Orthorhombic NbMnB4 from first principles

The starting structure is that of MoB2 (P6/mmm), with Mo replaced by equal parts of Nb and Mn in one ordered arrangement.

Structure relaxed by PBEsol in our DFT code. Also run on that structure: SCAN (VASP). Relaxed separately: the machine-learned potential MACE-MPA-0.

Computing times, on virtual CPUs of a shared Intel Xeon (Granite Rapids) server
Method | k-points | One run
PBEsol (our DFT code) | 11×11×3 | 2.1 min on 1 CPU
SCAN (VASP) | 11×11×3 | not given
MACE-MPA-0 | n/a | under 1 s on 1 CPU
One run is the wall time to compute the 12-atom cell from scratch, at fixed geometry with those k-points, plus any analysis of its bands, orbitals and charges, which differs between methods.

The density of states is a broadened average over interpolated bands, and can be 20% or more from the value at the Fermi level itself. The formation energy's elemental references include antiferromagnetic fcc Mn. Bulk NbMnB4 was computed with one antiparallel order, which can lower its symmetry. At its relaxed geometry under PBEsol, the parallel order ends about 40 meV per magnetic atom higher, and no other order was tried.

Property | PBEsol | MACE-MPA-0 | SCAN
Formation energy (eV/atom) | −0.502 | −0.494 | n/a
Volume per atom (Å³) | 8.37 | 8.71 | n/a
Bulk modulus (GPa) | n/a | 210 | n/a
Density of states within 0.4 eV of E_F (states/eV per atom) | 0.39 | n/a | 0.33

It has no band gap in PBEsol, and the states at the Fermi level are mainly Mn d and Nb d.

At 0 K, PBEsol finds no imaginary vibration at the zone centre.

data_NbMnB4
_symmetry_space_group_name_H-M 'Pmmm'
_symmetry_Int_Tables_number 47
_cell_length_a 3.047
_cell_length_b 3.165
_cell_length_c 5.206
_cell_angle_alpha 90
_cell_angle_beta 90
_cell_angle_gamma 90
loop_
_atom_site_label
_atom_site_fract_x
_atom_site_fract_y
_atom_site_fract_z
B1 0.5 0.5 0.1605
B2 0 0.5 0.325
Mn1 0 0 0
Nb1 0.5 0 0.5